TaVPt2 (C2/m)

This crystal was built from VPt (Pmma) by replacing 50% of the V by Ta in an ordered pattern.

How was it computed?
r2SCAN: meta-GGA DFT (our DFT code), gave the structure
HSE06: hybrid DFT (our DFT code), relaxed for itself
SevenNet-0: machine-learned potential, relaxed for itself
HSEsol: hybrid DFT (our DFT code), relaxed for itself

Computing times, on virtual CPUs of a shared AMD EPYC server
Method | k-points | One run
r2SCAN (our DFT code) | 9×9×9 | 2.5 min on 1 CPU
r2SCAN (GPAW) | 9×9×9 | not given
MS0 (VASP) | 9×9×9 | not given
r2SCAN+D3(BJ) (our DFT code) | 9×9×9 | 90 s on 1 CPU
HSE06 (our DFT code) | 7×7×7 | 61 s on 8 CPUs
HSEsol (our DFT code) | 7×7×7 | 52 s on 8 CPUs
SevenNet-0 | n/a | under 1 s on 1 CPU
One run is the wall time to compute the 8-atom cell from scratch, at fixed geometry with those k-points, plus any analysis of its bands, orbitals and charges, which differs between methods.

HSE06 tends to make a metal's bands too wide and its moments too large, so a GGA is often nearer to measurement. HSEsol tends to make a metal's bands too wide and its moments too large, so a GGA is often nearer to measurement. HSEsol is HSE06's screened hybrid on PBEsol in place of PBE. The density of states is a broadened average over interpolated bands, and can be 20% or more from the value at the Fermi level itself.

Where are the atoms?
The crystal is monoclinic (C2/m). Its primitive cell in extended XYZ format, in Å:
8
Lattice="-4.5393 2.7266 0.0028 4.5393 2.7266 -0.0028 0.0031 2.7266 -4.9007" pbc="T T T"
V -1.028 5.453 -4.041
V 1.031 2.727 -0.86
Ta 3.316 5.453 -4.052
Ta -3.313 2.727 -0.848
Pt 3.412 4.075 -1.586
Pt -1.127 4.105 -1.583
Pt 1.131 4.075 -3.318
Pt -3.409 4.105 -3.315

What is known of its stability?
At 0 K, SevenNet-0 finds no imaginary vibration in a supercell of 64 atoms. Its r2SCAN energy of mixing from VPt and TaPt in the Pmma structure is −9 meV/atom.

What does the calculation predict?
Property | r2SCAN | HSE06 | SevenNet-0 | HSEsol
Formation energy (eV/atom) | −0.640 | −0.709 | −0.668 | n/a
Volume per atom (Å³) | 15.16 | 15.07 | 15.75 | 14.74
Bulk modulus (GPa) | n/a | n/a | 240 | n/a
Density of states within 0.4 eV of E_F (states/eV per atom) | 0.80 | 0.58 | n/a | 0.57

It has no band gap in r2SCAN, and the states at the Fermi level are mainly V d and Ta d. It has none in HSE06 or HSEsol either.